Relaxed structures: CaGeO3

In CaGeO3, one Ge atom in 6 (site 2 of 3) was replaced by Cu or Te. All runs used one cell of 30 atoms, in which the atoms and the lattice relaxed.

Cu substituting for Ge (site 2 of 3) in CaGeO3 (P-1), 1 in 6, spin-polarized, relaxed in HSE06:
30
Lattice="7.3375 -0.0278 -0.094 -0.0433 7.5839 0.0001 -0.7242 -1.8944 7.9152" pbc="T T T"
Ca 0.231 1.895 0.112
O 5.164 1.931 0.522
O 4.912 5.572 0.692
Ge 3.186 5.684 0.753
O -0.012 -0.099 1.448
O 0.03 3.985 1.553
O 3.026 -0.422 1.682
O 2.858 4.344 1.908
O 1.76 1.929 2.063
Ca 5.191 3.77 2.227
Ca 5.222 0.005 2.266
Cu 1.455 0.161 2.474
Ge 1.387 3.581 2.554
O 5.327 1.876 3.595
O 5.288 5.71 3.647
O 1.176 -0.029 4.171
O 1.256 3.788 4.255
Ge 5.179 2.076 5.288
Ge 5.142 5.452 5.323
Ca 1.376 1.943 5.654
O 4.861 3.754 5.709
Ca 1.322 5.599 5.661
O 3.691 1.332 5.915
O 3.688 -1.452 6.022
O 6.532 1.69 6.302
O 6.5 5.816 6.345
O 1.68 0.003 7.058
Ge 3.41 -0.02 7.067
O 1.416 3.733 7.286
Ca 6.34 3.737 7.769

Cu substituting for Ge (site 2 of 3) in CaGeO3 (P-1), 1 in 6, spin-polarized, relaxed in PBEsol:
30
Lattice="7.2956 -0.0103 -0.0576 -0.0252 7.5484 -0.0007 -0.6859 -1.8879 7.8684" pbc="T T T"
Ca 0.235 1.882 0.129
O 5.148 1.934 0.589
O 4.909 5.587 0.715
Ge 3.167 5.673 0.729
O 0.014 -0.132 1.428
O 0.016 3.969 1.515
O 2.996 -0.37 1.65
O 2.866 4.353 1.931
O 1.798 1.934 2.031
Ca 5.167 3.775 2.248
Ca 5.204 0.019 2.259
Cu 1.428 0.172 2.499
Ge 1.37 3.577 2.544
O 5.344 1.874 3.575
O 5.289 5.707 3.628
O 1.259 -0.065 4.209
O 1.224 3.768 4.255
Ge 5.202 2.061 5.281
Ge 5.169 5.448 5.317
Ca 1.397 1.895 5.592
Ca 1.369 5.596 5.608
O 4.88 3.744 5.725
O 3.69 1.339 5.909
O 3.679 -1.463 6.042
O 6.547 1.67 6.318
O 6.528 5.818 6.354
O 1.678 0.013 7.051
Ge 3.419 -0.014 7.081
O 1.436 3.704 7.209
Ca 6.363 3.737 7.729

Cu substituting for Ge (site 2 of 3) in CaGeO3 (P-1), 1 in 6, spin-polarized, relaxed in r2SCAN:
30
Lattice="7.3049 -0.0103 -0.0543 -0.0252 7.5608 0.0014 -0.6831 -1.8888 7.8855" pbc="T T T"
Ca 0.236 1.889 0.123
O 5.142 1.935 0.583
O 4.907 5.593 0.71
Ge 3.175 5.676 0.737
O 0.027 -0.129 1.439
O 0.031 3.968 1.529
O 2.994 -0.393 1.662
O 2.86 4.357 1.922
O 1.798 1.935 2.068
Ca 5.207 0.022 2.27
Ca 5.173 3.778 2.263
Cu 1.441 0.172 2.5
Ge 1.382 3.582 2.549
O 5.349 1.873 3.604
O 5.287 5.723 3.654
O 1.264 -0.059 4.206
O 1.237 3.784 4.25
Ge 5.203 2.072 5.3
Ge 5.169 5.457 5.336
Ca 1.407 1.907 5.603
Ca 1.376 5.606 5.625
O 4.879 3.754 5.705
O 3.712 1.339 5.936
O 3.699 -1.452 6.062
O 6.548 1.69 6.328
O 6.524 5.821 6.365
O 1.695 0.017 7.074
Ge 3.426 -0.01 7.094
O 1.454 3.715 7.239
Ca 6.374 3.743 7.75

Cu substituting for Ge (site 2 of 3) in CaGeO3 (P-1), 1 in 6, spin-polarized, relaxed in r2SCAN+rVV10:
30
Lattice="7.2748 -0.0113 -0.036 -0.0262 7.5299 0.0025 -0.6605 -1.8797 7.8487" pbc="T T T"
Ca 0.23 1.887 0.135
O 5.119 1.936 0.609
O 4.898 5.559 0.707
Ge 3.169 5.655 0.727
O 0.042 -0.134 1.427
O 0.028 3.949 1.517
O 2.995 -0.365 1.618
O 2.846 4.367 1.942
O 1.819 1.936 2.083
Ca 5.194 0.023 2.261
Ca 5.147 3.766 2.276
Cu 1.452 0.171 2.489
Ge 1.37 3.578 2.55
O 5.364 1.857 3.59
O 5.266 5.715 3.651
O 1.276 -0.074 4.191
O 1.204 3.776 4.247
Ge 5.204 2.053 5.284
Ge 5.156 5.437 5.33
Ca 1.421 1.892 5.568
Ca 1.382 5.585 5.613
O 4.861 3.732 5.678
O 3.713 1.316 5.907
O 3.688 -1.463 6.074
O 6.541 1.678 6.321
O 6.506 5.799 6.363
O 1.693 0.027 7.062
Ge 3.422 -0.011 7.089
O 1.469 3.687 7.197
Ca 6.374 3.721 7.721

Te substituting for Ge (site 2 of 3) in CaGeO3 (P-1), 1 in 6, relaxed in HSE06:
30
Lattice="7.2728 -0.037 -0.4036 -0.0516 7.4755 0.1029 -1.0496 -1.7594 8.019" pbc="T T T"
Ca 0.291 1.84 0.118
O 5.224 1.839 0.304
O 4.919 5.424 0.545
Ge 3.209 5.692 0.59
O 3.145 -0.191 1.187
O 0.281 -0.229 1.533
O 0.024 3.816 1.581
O 2.797 4.424 1.861
Ca 5.363 0.023 2.123
Ca 5.125 3.707 2.068
O 1.817 1.891 2.311
Ge 1.403 3.618 2.599
Te 1.65 0.047 2.784
O 4.944 1.872 3.457
O 5.012 5.659 3.574
O 0.424 0.279 4.213
O 1.119 3.92 4.262
Ge 4.767 2.075 5.149
Ge 4.701 5.433 5.239
O 4.424 3.739 5.6
Ca 0.977 2.023 5.693
Ca 0.847 5.696 5.734
O 3.296 1.328 5.794
O 3.215 6.105 5.969
O 6.127 1.741 6.171
O 6.038 5.8 6.294
Ge 3.071 0.01 7.01
O 1.348 0.108 7.102
O 1.051 3.771 7.289
Ca 5.964 3.728 7.617

Te substituting for Ge (site 2 of 3) in CaGeO3 (P-1), 1 in 6, relaxed in PBEsol:
30
Lattice="7.2321 -0.0445 -0.4341 -0.0596 7.4405 0.103 -1.0778 -1.7495 7.9788" pbc="T T T"
Ca 0.298 1.832 0.143
O 5.216 1.828 0.306
O 4.906 5.404 0.524
Ge 3.189 5.694 0.557
O 3.171 -0.133 1.151
O 0.31 -0.258 1.499
O -0.013 3.809 1.559
O 2.782 4.451 1.873
Ca 5.077 3.678 2.027
Ca 5.392 0 2.093
O 1.817 1.908 2.257
Ge 1.371 3.629 2.59
Te 1.687 0.046 2.767
O 4.903 1.837 3.386
O 4.972 5.616 3.521
O 0.393 0.259 4.178
O 1.067 3.912 4.263
Ge 4.714 2.032 5.089
Ge 4.617 5.394 5.19
O 4.338 3.693 5.573
O 3.222 1.283 5.717
Ca 0.941 2.009 5.654
Ca 0.757 5.689 5.688
O 3.103 6.031 5.925
O 6.08 1.709 6.122
O 5.947 5.782 6.263
Ge 3.01 -0.018 6.981
O 1.278 0.112 7.062
O 0.981 3.766 7.224
Ca 5.892 3.702 7.534

Te substituting for Ge (site 2 of 3) in CaGeO3 (P-1), 1 in 6, relaxed in r2SCAN:
30
Lattice="7.2411 -0.0422 -0.4405 -0.0573 7.4536 0.1042 -1.0857 -1.7519 7.9981" pbc="T T T"
Ca 0.301 1.83 0.137
O 5.211 1.826 0.292
O 4.903 5.422 0.517
Ge 3.192 5.697 0.566
O 3.151 -0.162 1.176
O 0.322 -0.259 1.513
O 0.005 3.806 1.569
O 2.781 4.434 1.847
Ca 5.089 3.683 2.029
Ca 5.394 0.009 2.103
O 1.817 1.9 2.285
Ge 1.388 3.622 2.587
Te 1.681 0.048 2.783
O 4.888 1.849 3.409
O 4.972 5.628 3.54
O 0.375 0.281 4.169
O 1.089 3.921 4.25
Ge 4.704 2.05 5.103
Ge 4.617 5.406 5.201
O 4.337 3.711 5.56
O 3.231 1.3 5.744
Ca 0.934 2.022 5.665
Ca 0.762 5.698 5.694
O 3.124 6.062 5.938
O 6.067 1.722 6.125
O 5.947 5.788 6.264
Ge 3.012 -0.006 6.982
O 1.288 0.111 7.078
O 0.992 3.779 7.248
Ca 5.897 3.713 7.554

Te substituting for Ge (site 2 of 3) in CaGeO3 (P-1), 1 in 6, relaxed in r2SCAN+rVV10:
30
Lattice="7.2031 -0.0447 -0.4627 -0.0599 7.4158 0.1077 -1.1059 -1.7386 7.9637" pbc="T T T"
Ca 0.304 1.818 0.151
O 5.19 1.813 0.285
O 4.883 5.405 0.496
Ge 3.176 5.687 0.548
O 3.148 -0.137 1.16
O 0.355 -0.275 1.499
O -0.003 3.782 1.558
O 2.763 4.435 1.837
Ca 5.055 3.659 2.002
Ca 5.403 0.002 2.079
O 1.83 1.9 2.283
Ge 1.379 3.615 2.576
Te 1.706 0.048 2.775
O 4.85 1.827 3.367
O 4.934 5.596 3.512
O 0.358 0.28 4.132
O 1.061 3.919 4.233
Ge 4.653 2.026 5.058
Ge 4.543 5.374 5.165
O 4.26 3.679 5.514
Ca 0.906 2.02 5.631
O 3.183 1.269 5.691
Ca 0.696 5.689 5.654
O 3.05 6.012 5.912
O 6.015 1.709 6.079
O 5.865 5.764 6.233
Ge 2.963 -0.017 6.951
O 1.243 0.121 7.052
O 0.952 3.776 7.202
Ca 5.843 3.693 7.495
